Relaxed structures: PdNiSi2

Biaxial strain was applied to PdNiSi2 in the (001) plane. Positive strain is tensile. Indices refer to the conventional cell of the ordered crystal (P21/m). The atoms and the rest of the lattice relaxed, so that the only stress is the imposed one.

PdNiSi2 (P21/m), -1% biaxial strain in the (001) plane, relaxed in PBE:
{"group": "P2_1/m", "cell": {"a": 5.364, "b": 3.378, "c": 5.984, "beta": 90.49}, "sites": [["Ni", "2e", 0.0077, 0.25, 0.8098], ["Pd", "2e", 0.4959, 0.75, 0.3047], ["Si", "2e", 0.16, 0.25, 0.4229], ["Si", "2e", 0.2975, 0.75, 0.9253]]}

PdNiSi2 (P21/m), +1% biaxial strain in the (001) plane, relaxed in PBE:
{"group": "P2_1/m", "cell": {"a": 5.473, "b": 3.447, "c": 5.862, "beta": 90.41}, "sites": [["Ni", "2e", 0.0072, 0.25, 0.8109], ["Pd", "2e", 0.4969, 0.75, 0.3044], ["Si", "2e", 0.1602, 0.25, 0.4196], ["Si", "2e", 0.2964, 0.75, 0.9207]]}

PdNiSi2 (P21/m), +2% biaxial strain in the (001) plane, relaxed in PBE:
{"group": "P2_1/m", "cell": {"a": 5.527, "b": 3.481, "c": 5.801, "beta": 90.39}, "sites": [["Ni", "2e", 0.007, 0.25, 0.8115], ["Pd", "2e", 0.4976, 0.75, 0.3041], ["Si", "2e", 0.16, 0.25, 0.418], ["Si", "2e", 0.2953, 0.75, 0.9183]]}

PdNiSi2 (P21/m), +2% biaxial strain in the (001) plane, other dimensions held, relaxed in PBE:
{"group": "P2_1/m", "cell": {"a": 5.527, "b": 3.481, "c": 5.923, "beta": 90.45}, "sites": [["Ni", "2e", 0.0058, 0.25, 0.8094], ["Pd", "2e", 0.4988, 0.75, 0.3032], ["Si", "2e", 0.1615, 0.25, 0.4202], ["Si", "2e", 0.2948, 0.75, 0.9209]]}
